Relaxed structures: ZnScGaSe3Te

In ZnScGaSe3Te, a fraction x of the Se atoms was replaced by S. Every composition used one cell of 7 atoms with 3 of these sites, and the atoms and the lattice relaxed.

ZnScGaSe3Te (P1), relaxed in LDA (VASP):
7
Lattice="5.8955 0.1166 0.0658 -0.0092 5.6454 -0.0959 -2.8255 -2.8592 5.483" pbc="T T T"
Sc 2.767 3.097 0.133
Se 1.42 1.347 1.392
Se 4.51 4.433 1.414
Ga -0.035 2.801 2.647
Se -1.532 1.361 3.856
Te 1.606 -1.252 3.986
Zn 3.073 2.894 5.405

ZnScGaSe2STe (P1), relaxed in PBEsol (our DFT code):
7
Lattice="5.9188 0.0986 0.0813 -0.0281 5.7674 -0.0646 -2.8129 -2.8807 5.3977" pbc="T T T"
Sc 2.753 3.144 0.088
Se 1.395 1.399 1.389
Se 4.489 4.487 1.424
Ga -0.072 2.861 2.64
Te 1.626 -1.31 3.914
S -1.442 1.535 3.92
Zn 3.108 2.945 5.353

ZnScGaSe2STe (P1), relaxed in MS1 (VASP):
7
Lattice="6.0077 0.0457 0.0659 -0.0835 5.9564 -0.025 -2.8439 -2.9103 5.4585" pbc="T T T"
Sc 2.78 3.173 0.049
Se 1.332 1.494 1.412
Se 4.527 4.532 1.434
Ga -0.088 2.99 2.682
Te 1.648 -1.388 3.966
S -1.449 1.718 4.054
Zn 3.09 3.055 5.456

ZnScGaSeS2Te (P1), relaxed in PBEsol (our DFT code):
7
Lattice="5.993 0.0799 0.0929 -0.0476 5.6085 -0.0802 -2.828 -2.8096 5.2334" pbc="T T T"
Sc 2.825 3.053 0.273
S 1.311 1.422 1.267
S 4.641 4.288 1.345
Ga -0.044 2.8 2.51
Se -1.514 1.343 3.73
Te 1.672 -1.217 3.778
Zn 3.103 2.871 5.231

ZnScGaS3Te (P1), relaxed in PBEsol (our DFT code) (doubtful: two programs disagree under PBEsol):
7
Lattice="6.0045 0.1483 0.1668 0.0187 5.5894 -0.1062 -2.7944 -2.8563 5.0363" pbc="T T T"
Sc 2.807 3.161 0.332
S 1.354 1.394 1.183
S 4.716 4.313 1.347
Ga 0 2.748 2.433
Te 1.689 -1.241 3.65
S -1.35 1.356 3.627
Zn 3.221 2.836 5.041
